Orthorhombic Ca2RhCuGa from first principles

The starting structure is a calculated one from the Open Quantum Materials Database.

We optimised the atoms and lattice with plane-wave r2SCAN in our DFT code, keeping the symmetry. For comparison we relaxed it with the hybrid HSE06 (our DFT code), PBEsol (our DFT code) and the machine-learned potential PET-OMat-S.

Computing times, on virtual CPUs of a shared AMD EPYC server
Method | k-points | One run
r2SCAN (our DFT code) | 10×10×10 | 2.9 min on 1 CPU
PBEsol (our DFT code) | 10×10×10 | 62 s on 1 CPU
r2SCAN+SOC (our DFT code) | 10×10×10 | 3.8 min on 4 CPUs
OFR2 (VASP) | 10×10×10 | not given
HISS (our DFT code) | 8×8×8 | 3.9 min on 6 CPUs
HSE06 (our DFT code) | 8×8×8 | 2.9 min on 8 CPUs
PET-OMat-S | n/a | under 1 s on 1 CPU
PBEsol+DMFT (w2dynamics) | 8×8×8 | not given
One run is the wall time to compute the 5-atom cell from scratch, at fixed geometry with those k-points, plus any analysis of its bands, orbitals and charges, which differs between methods. DMFT's k-points and times are for primitive cells, which can have fewer atoms, and one run covers its bands and all the iterations of its loop.

HSE06 tends to make a metal's bands too wide and its moments too large, so a GGA is often nearer to measurement. The density of states is a broadened average over interpolated bands, and can be 20% or more from the value at the Fermi level itself.

The crystal is orthorhombic (Imm2). Its primitive cell in fractional coordinates:
a, b, c = 5.666, 5.666, 5.666 Å; α, β, γ = 136.78°, 74.59°, 122.48°
Ca 0.6959 0.0008 0.6951
Ca 0.3056 0.0008 0.3049
Cu 0.2536 0.2536 0
Ga 0.9915 0.4915 0.5
Rh 0.7477 0.7477 0

Property | Method and value
Formation energy (eV/atom) | r2SCAN gives −0.493, HSE06 gives −0.509, PBEsol gives −0.451, PET-OMat-S gives −0.470
Volume per atom (Å³) | r2SCAN gives 20.52, HSE06 gives 21.05, PBEsol gives 20.00, PET-OMat-S gives 20.91
Bulk modulus (GPa) | PBEsol gives 68, PET-OMat-S gives 60
Density of states at E_F (states/eV per atom) | r2SCAN gives 0.47, HSE06 gives 0.36, PBEsol gives 0.51
Shear modulus (GPa) | PBEsol gives 30, PET-OMat-S gives 29
Debye temperature from elasticity (K) | PBEsol gives 294, PET-OMat-S gives 289
Highest phonon at Γ (cm⁻¹) | r2SCAN gives 231, HSE06 gives 232, PBEsol gives 234, PET-OMat-S gives 219

It has no band gap in r2SCAN. It has none in HISS or HSE06 either. Dynamical mean-field theory (PBEsol+DMFT in w2dynamics; U = 4.5 eV and J = 0.67 eV on Rh d) describes the paramagnet at 600 K. Such results depend on U and J. The paramagnet is a Fermi liquid. It has a mass enhancement of 1.0 and no large unscreened d moment.

At 0 K, r2SCAN finds no imaginary vibration at the zone centre.